Relaxed structures: Bi2RuFeO6

In Bi2RuFeO6, every Fe atom was replaced by Ti or Co. Each began in the structure of Bi2RuFeO6, and the atoms and the lattice relaxed within its symmetry.

Bi2RuFeO6 (C2/m), spin-polarized, unstable to distortion according to a learned potential, relaxed in PBEsol (VASP):
{"group": "C2/m", "cell": {"a": 5.7, "b": 5.325, "c": 7.986, "beta": 90.77}, "sites": [["Bi", "4i", 0.0757, 0, 0.7646], ["Fe", "2b", 0, 0.5, 0], ["O", "4e", 0.25, 0.25, 0], ["O", "4f", 0.25, 0.25, 0.5], ["O", "4i", 0.0378, 0.5, 0.2515], ["Ru", "2d", 0, 0.5, 0.5]]}
